Relaxed structures: InGa2Al2Sb5

Hydrostatic pressure was applied to InGa2Al2Sb5. The atoms and the lattice relaxed at each pressure.

InGa2Al2Sb5 (Imm2), at 2 GPa, relaxed in PBEsol (VASP):
{"group": "Imm2", "cell": {"a": 4.344, "b": 4.349, "c": 30.662}, "sites": [["Al", "2b", 0, 0.5, 0.0012], ["Al", "2b", 0, 0.5, 0.1963], ["Ga", "2b", 0, 0.5, 0.4036], ["Ga", "2b", 0, 0.5, 0.5987], ["In", "2b", 0, 0.5, 0.8003], ["Sb", "2a", 0, 0, 0.0502], ["Sb", "2a", 0, 0, 0.2449], ["Sb", "2a", 0, 0, 0.452], ["Sb", "2a", 0, 0, 0.6471], ["Sb", "2a", 0, 0, 0.8555]]}

InGa2Al2Sb5 (Imm2), at 4 GPa, relaxed in PBEsol (VASP):
{"group": "Imm2", "cell": {"a": 4.299, "b": 4.304, "c": 30.343}, "sites": [["Al", "2a", 0, 0, 0.0012], ["Al", "2a", 0, 0, 0.1963], ["Ga", "2a", 0, 0, 0.4036], ["Ga", "2a", 0, 0, 0.5987], ["In", "2a", 0, 0, 0.8004], ["Sb", "2b", 0, 0.5, 0.0502], ["Sb", "2b", 0, 0.5, 0.2448], ["Sb", "2b", 0, 0.5, 0.4521], ["Sb", "2b", 0, 0.5, 0.6471], ["Sb", "2b", 0, 0.5, 0.8556]]}

InGa2Al2Sb5 (Imm2), at 6 GPa, relaxed in PBEsol (VASP):
{"group": "Imm2", "cell": {"a": 4.259, "b": 4.265, "c": 30.063}, "sites": [["Al", "2b", 0, 0.5, 0.0012], ["Al", "2b", 0, 0.5, 0.1962], ["Ga", "2b", 0, 0.5, 0.4037], ["Ga", "2b", 0, 0.5, 0.5987], ["In", "2b", 0, 0.5, 0.8004], ["Sb", "2a", 0, 0, 0.0502], ["Sb", "2a", 0, 0, 0.2448], ["Sb", "2a", 0, 0, 0.4521], ["Sb", "2a", 0, 0, 0.647], ["Sb", "2a", 0, 0, 0.8557]]}
